Monoclinic Cd2HgZnTeSe2S from first principles

This crystal was built from Cd2HgZnSe4 (Pmm2; itself made from CdHgSe2 by substitution) by replacing 25% of the Se by S in an ordered pattern, then replacing 33.3% of the Se by Te in an ordered pattern.

HSE06: hybrid DFT (our DFT code), gave the structure
r2SCAN: meta-GGA DFT (our DFT code), relaxed for itself
r2SCAN+D3(BJ)+SOC: meta-GGA DFT (our DFT code), relaxed for itself

Computing times, on virtual CPUs of a shared AMD EPYC server
Method | k-points | One run
HSE06 (our DFT code) | 5×3×4 | 1.8 min on 2 CPUs
r2SCAN (our DFT code) | 6×3×4 | 84 s on 1 CPU
r2SCAN+D3(BJ)+SOC (our DFT code) | 6×3×4 | 2.8 min on 2 CPUs
DD-r2SCANH (our DFT code) | 3×2×2 | 96 s on 1 CPU
One run is the wall time to compute the 8-atom cell from scratch, at fixed geometry with those k-points, plus any analysis of its bands, orbitals and charges, which differs between methods. One run of DD-r2SCANH (our DFT code) leaves out the run for its permittivity. Semilocal runs correct the energies, forces and stresses of HSE06 (our DFT code) for a coarse k-mesh, and a single run's time leaves them out.

The formation energy's elemental references include the S8 molecule.

data_Cd2HgZnTeSe2S
_symmetry_space_group_name_H-M 'Pm'
_symmetry_Int_Tables_number 6
_cell_length_a 6.07
_cell_length_b 4.265
_cell_length_c 8.649
_cell_angle_alpha 90
_cell_angle_beta 90.19
_cell_angle_gamma 90
loop_
_atom_site_label
_atom_site_fract_x
_atom_site_fract_y
_atom_site_fract_z
Zn1 0.9757 0 0.0125
S1 0.7767 0.5 0.0087
Te1 0.2382 0 0.7676
Se1 0.7365 0.5 0.4916
Se2 0.2364 0 0.2317
Cd1 0.5367 0.5 0.7641
Cd2 0.4973 0.5 0.2325
Hg1 0.0025 0 0.4914

Property | HSE06 | r2SCAN | r2SCAN+D3(BJ)+SOC
Band gap (eV) | 0.89 | 0.46 | 0.44
Formation energy (eV/atom) | −0.618 | −0.596 | −0.589
Volume per atom (Å³) | 27.99 | 27.81 | 27.26
Harmonic-mean electron mass (m_e) | n/a | 0.074 | 0.073

All-electron PBEsol in the program FLEUR disagrees on the band gap, giving 0.00 eV. Local-orbital LDA in the program GPAW disagrees on the band gap, giving 0.00 eV.

At 0 K, HSE06 finds no imaginary vibration at the zone centre. Its HSE06 energy of mixing from Cd2HgZnSe3S and Cd2HgZnTe3S in the Pmm2 structure is +9 meV/atom.